Relaxed structures: Ni2SiO4

In Ni2SiO4, one O atom in 16 was replaced by N, S or Se. All runs used one cell of 28 atoms, in which the atoms and the lattice relaxed.

N substituting for O in Ni2SiO4 (Fd-3m), 1 in 16, spin-polarized, relaxed in r2SCAN:
28
Lattice="0 4.0197 -4.0197 -0.0023 4.0135 4.0135 8.0414 -0.0024 -0.0024" pbc="T T T"
Ni 3.017 3.015 -3.016
Si 6.047 2.014 -2.006
O 1.061 5.078 -1.056
Ni 3.017 1.003 -1.005
Ni 0.999 3.014 -1.006
O 6.987 2.976 -1.044
O 3.053 3.058 -0.962
O 4.958 4.967 -0.962
Ni 7.046 5.062 -1.005
Si 4.011 4.015 -0.004
O 7.076 0.942 0.942
O 4.958 3.057 0.948
O 0.96 7.079 0.946
Ni 5.025 1.009 1.009
Ni 7.046 3.014 1.042
Ni 1.006 5.024 1.004
O 3.058 4.973 0.953
O 5.079 6.976 1.042
O 2.971 1.05 1.05
O 1.061 2.964 1.058
O 6.995 5.07 1.051
Si 2.025 2.008 2.008
O 2.995 2.96 2.96
Ni 5.062 3.02 3.02
N 6.989 2.993 2.993
O 5.079 5.062 2.956
O 0.96 4.966 3.06
Si 8.026 3.997 3.997

N substituting for O in Ni2SiO4 (Fd-3m), 1 in 16, spin-polarized, relaxed in PBEsol:
28
Lattice="0 4.0055 -4.0055 -0.0036 3.9977 3.9977 8.0241 -0.0037 -0.0037" pbc="T T T"
O 5.061 2.961 -2.958
Si 6.031 2.016 -1.99
O 5.061 1.047 -1.045
Ni 0.997 3.002 -1.004
O 3.035 3.038 -0.968
O 6.981 2.98 -1.026
O 1.048 5.046 -1.047
O 4.956 4.951 -0.969
Ni 7.035 5.061 -1
Si 4.003 3.997 -0.008
O 7.053 0.94 0.94
O 4.956 3.036 0.946
O 0.957 7.041 0.946
O 2.967 1.038 1.038
Ni 5.011 1.005 1.005
O 1.048 2.959 1.041
Ni 1.009 5.002 0.996
O 3.045 4.96 0.954
O 6.984 5.041 1.035
Ni 3.007 6.999 0.989
Ni 7.035 3.006 1.055
Si 2.017 2.001 2.001
O 2.985 2.955 2.955
Ni 5.073 3.015 3.015
N 6.972 2.955 2.955
O 0.957 4.951 3.035
Ni 3.007 4.995 2.994
Si 8.003 3.972 3.972

S substituting for O in Ni2SiO4 (Fd-3m), 1 in 16, spin-polarized, relaxed in r2SCAN:
28
Lattice="0 4.0501 -4.0501 0.0642 4.1147 4.1147 8.1662 0.0643 0.0643" pbc="T T T"
O 1.06 3.14 -3
Ni 3.086 3.066 -2.986
O 5.115 3.024 -2.931
O 7.096 2.976 -1.074
Ni 3.086 1.064 -0.984
O 5.115 1.119 -1.026
Ni 1.085 3.092 -0.958
O 1.145 5.14 -1.008
O 1.06 1.05 -0.91
O 3.128 3.139 -0.911
Ni 7.154 5.009 -0.929
O 5.04 5.052 -0.909
Si 0.178 0.145 0.145
Si 4.08 4.105 0.055
O 5.04 3.141 1.002
Ni 7.154 3.121 0.959
O 3.148 5.084 1.034
O 3.037 1.114 1.114
Ni 5.117 1.062 1.062
O 7.253 1.071 1.071
O 1.145 3.042 1.09
Ni 1.072 5.13 1.08
O 7.14 5.205 1.155
Si 2.08 2.082 2.082
Si 6.161 6.158 2.107
O 2.988 3.062 3.062
Ni 5.002 3.107 3.107
S 7.184 3.131 3.131

S substituting for O in Ni2SiO4 (Fd-3m), 1 in 16, spin-polarized, relaxed in PBEsol:
28
Lattice="0 4.0316 -4.0316 0.0695 4.1036 4.1036 8.1351 0.0696 0.0696" pbc="T T T"
O 1.062 3.113 -2.979
Ni 3.074 3.054 -2.974
O 5.09 3.021 -2.924
O 7.077 2.97 -1.062
Ni 3.074 1.058 -0.978
O 5.09 1.108 -1.01
Ni 1.075 3.079 -0.953
O 1.13 5.113 -0.991
O 1.062 1.052 -0.919
O 3.111 3.122 -0.91
O 5.033 5.045 -0.906
Ni 7.139 5.005 -0.909
Si 0.177 0.145 0.145
Si 4.068 4.092 0.061
O 5.033 3.125 1.013
Ni 7.139 3.123 0.973
O 3.132 5.076 1.044
O 3.032 1.104 1.104
Ni 5.099 1.064 1.064
O 7.212 1.08 1.08
O 1.13 3.041 1.082
Ni 1.074 5.114 1.082
O 7.128 5.184 1.152
Si 2.073 2.078 2.078
Si 6.146 6.143 2.111
O 2.981 3.061 3.061
Ni 5 3.111 3.111
S 7.149 3.116 3.116

Se substituting for O in Ni2SiO4 (Fd-3m), 1 in 16, spin-polarized, relaxed in r2SCAN:
28
Lattice="0 4.0581 -4.0581 0.0934 4.1491 4.1491 8.2205 0.0936 0.0936" pbc="T T T"
Ni 3.114 3.085 -2.971
O 1.098 3.169 -2.97
O 5.132 3.044 -2.917
O 7.133 2.979 -1.079
Ni 3.114 1.087 -0.973
O 5.132 1.141 -1.014
O 1.185 5.165 -0.987
O 1.098 1.088 -0.889
Ni 1.125 3.123 -0.935
O 3.162 3.169 -0.889
Ni 7.199 4.999 -0.901
O 5.075 5.083 -0.888
Si 4.113 4.138 0.08
Si 0.239 0.194 0.194
Ni 7.199 3.157 0.941
O 5.075 3.17 1.025
O 3.07 1.137 1.137
Ni 5.153 1.084 1.084
O 7.325 1.12 1.12
O 1.185 3.071 1.107
O 3.186 5.124 1.066
Ni 1.101 5.167 1.109
O 7.201 5.252 1.194
Si 2.112 2.109 2.109
Si 6.215 6.204 2.146
O 3.002 3.098 3.098
Ni 5 3.138 3.138
Se 7.263 3.192 3.192

Se substituting for O in Ni2SiO4 (Fd-3m), 1 in 16, spin-polarized, relaxed in PBEsol:
28
Lattice="0 4.0308 -4.0308 0.1036 4.1409 4.1409 8.1998 0.1038 0.1038" pbc="T T T"
Ni 3.105 3.067 -2.951
O 5.114 3.037 -2.907
O 1.1 3.136 -2.938
O 7.115 2.971 -1.06
Ni 3.105 1.08 -0.964
O 5.114 1.124 -0.994
O 1.167 5.138 -0.961
O 1.1 1.093 -0.895
Ni 1.124 3.113 -0.918
O 3.155 3.152 -0.878
Ni 7.196 4.985 -0.872
O 5.081 5.075 -0.876
Si 4.111 4.125 0.095
Si 0.249 0.206 0.206
O 5.081 3.155 1.044
Ni 7.196 3.158 0.954
O 3.066 1.13 1.13
Ni 5.137 1.089 1.089
O 7.292 1.137 1.137
O 1.167 3.07 1.107
Ni 1.113 5.15 1.119
O 3.181 5.113 1.082
O 7.202 5.231 1.2
Si 2.11 2.108 2.108
Si 6.207 6.191 2.161
O 2.999 3.098 3.098
Ni 5.003 3.143 3.143
Se 7.247 3.184 3.184
